Relaxed structures: RbTaF6

In RbTaF6 at 2.5 GPa, every F atom was replaced by H or Cl. Each began in the structure of RbTaF6, and the atoms and the lattice relaxed at 2.5 GPa within its symmetry.

RbTaF6 (Cmme), at 2.5 GPa, relaxed in rVV10:
{"group": "Cmme", "cell": {"a": 7.339, "b": 9.963, "c": 6.605}, "sites": [["F", "8m", 0, 0.1395, 0.0461], ["F", "16o", 0.2177, 0.1283, 0.7694], ["Rb", "4g", 0, 0.25, 0.4788], ["Ta", "4e", 0.25, 0.25, 0]]}

RbTaH6 (Cmme), at 2.5 GPa, relaxed in rVV10:
{"group": "Cmme", "cell": {"a": 6.493, "b": 8.014, "c": 6.854}, "sites": [["H", "8m", 0, 0.1211, 0.9999], ["H", "16o", 0.2499, 0.1171, 0.2257], ["Rb", "4g", 0, 0.25, 0.5001], ["Ta", "4e", 0.25, 0.25, 0]]}

RbTaCl6 (Cmme), at 2.5 GPa, relaxed in rVV10:
{"group": "Cmme", "cell": {"a": 9.043, "b": 12.299, "c": 7.242}, "sites": [["Cl", "8m", 0, 0.1343, 0.0788], ["Cl", "16o", 0.2036, 0.1229, 0.7484], ["Rb", "4g", 0, 0.25, 0.4689], ["Ta", "4e", 0.25, 0.25, 0]]}
